Relaxed structures: VW2CN2

Films of VW2CN2 with (010) faces were cut to different thicknesses. Each has the bulk's composition, and bare surfaces. Indices refer to the conventional cell of the ordered crystal (Amm2). The in-plane lattice was held at the bulk's, and all atoms relaxed.

VW2CN2 (Amm2), relaxed in PBEsol (VASP):
{"group": "Amm2", "cell": {"a": 2.78, "b": 2.842, "c": 14.662}, "sites": [["C", "2a", 0, 0, 0.2203], ["N", "2a", 0, 0, 0.5586], ["N", "2a", 0, 0, 0.8886], ["V", "2b", 0.5, 0, 0.6672], ["W", "2b", 0.5, 0, 0.0019], ["W", "2b", 0.5, 0, 0.33]]}

The (010) surface of VW2CN2 (Amm2), 4.3 Å film, relaxed in PBEsol (VASP):
18
Lattice="2.7795 0 0 0 14.6617 0 0 0 15.8424" pbc="T T F"
N 0 0.891 6.599
N 0 5.761 6.572
W 1.39 7.259 6.637
W 1.39 12.122 6.576
V 1.39 2.285 6.73
C 0 10.668 6.651
W 1.39 0.057 7.921
C 0 3.259 7.921
W 1.39 4.87 7.921
N 0 8.241 7.921
V 1.39 9.797 7.921
N 0 13.099 7.921
V 1.39 2.285 9.112
N 0 0.891 9.244
W 1.39 7.259 9.206
C 0 10.668 9.192
N 0 5.761 9.27
W 1.39 12.122 9.266

The (010) surface of VW2CN2 (Amm2), 5.7 Å film, relaxed in PBEsol (VASP):
24
Lattice="2.7795 0 0 0 14.6617 0 0 0 17.2636" pbc="T T F"
N 0 5.77 6.553
W 1.39 7.242 6.6
C 0 10.647 6.636
W 1.39 12.094 6.591
N 0 0.936 6.665
V 1.39 2.319 6.761
W 1.39 0.049 7.914
C 0 3.256 7.928
W 1.39 4.851 7.895
N 0 8.197 7.852
V 1.39 9.764 7.869
N 0 13.07 7.901
W 1.39 7.379 9.35
C 0 10.587 9.336
N 0 0.867 9.412
V 1.39 2.434 9.395
N 0 5.739 9.363
W 1.39 12.181 9.369
V 1.39 9.65 10.503
C 0 3.316 10.627
N 0 8.266 10.599
W 1.39 4.764 10.672
N 0 13.101 10.711
W 1.39 14.573 10.664

The (010) surface of VW2CN2 (Amm2), 7.1 Å film, relaxed in PBEsol (VASP):
30
Lattice="2.7795 0 0 0 14.6617 0 0 0 18.6849" pbc="T T F"
N 0 0.941 6.647
N 0 5.791 6.562
W 1.39 7.267 6.612
W 1.39 12.085 6.558
V 1.39 2.323 6.732
C 0 10.641 6.652
W 1.39 0.035 7.888
C 0 3.247 7.924
W 1.39 4.843 7.886
N 0 8.2 7.934
V 1.39 9.777 7.92
N 0 13.053 7.9
N 0 0.825 9.342
V 1.39 2.438 9.342
N 0 5.688 9.342
W 1.39 7.364 9.342
C 0 10.573 9.342
W 1.39 12.195 9.342
W 1.39 0.035 10.796
C 0 3.247 10.761
W 1.39 4.843 10.798
N 0 8.2 10.75
V 1.39 9.777 10.765
N 0 13.053 10.785
N 0 0.941 12.038
V 1.39 2.323 11.953
C 0 10.641 12.033
N 0 5.791 12.123
W 1.39 7.267 12.073
W 1.39 12.085 12.127

The (010) surface of VW2CN2 (Amm2), 8.5 Å film, relaxed in PBEsol (VASP):
36
Lattice="2.7795 0 0 0 14.6617 0 0 0 20.1061" pbc="T T F"
N 0 0.941 6.646
N 0 5.795 6.55
W 1.39 7.273 6.616
C 0 10.64 6.636
W 1.39 12.087 6.558
V 1.39 2.322 6.736
W 1.39 0.037 7.883
W 1.39 4.836 7.864
N 0 8.203 7.933
V 1.39 9.774 7.904
N 0 13.054 7.9
C 0 3.24 7.951
N 0 5.687 9.332
W 1.39 7.355 9.349
C 0 10.574 9.332
W 1.39 12.186 9.341
N 0 0.836 9.371
V 1.39 2.453 9.384
N 0 8.166 10.735
V 1.39 9.783 10.722
W 1.39 0.024 10.757
C 0 3.243 10.774
W 1.39 4.855 10.765
N 0 13.018 10.774
N 0 0.873 12.173
V 1.39 2.443 12.202
N 0 5.723 12.206
W 1.39 7.368 12.223
C 0 10.571 12.155
W 1.39 12.167 12.242
V 1.39 9.653 13.37
C 0 3.309 13.47
W 1.39 4.756 13.548
N 0 8.272 13.46
W 1.39 14.604 13.49
N 0 13.126 13.556
